Relaxed structures: W4AlN5

In W4AlN5 at 3 GPa, every Al atom was replaced by Ti, Cr or Zr. Each began in the structure of W4AlN5, and the atoms and the lattice relaxed at 3 GPa within its symmetry.

W4ZrN5 (I4/m), at 3 GPa, relaxed in PBEsol (VASP):
{"group": "I4/m", "cell": {"a": 6.893, "c": 4.406}, "sites": [["N", "2a", 0, 0, 0], ["N", "8h", 0.1252, 0.2896, 0.5], ["W", "8h", 0.0864, 0.3329, 0], ["Zr", "2b", 0, 0, 0.5]]}
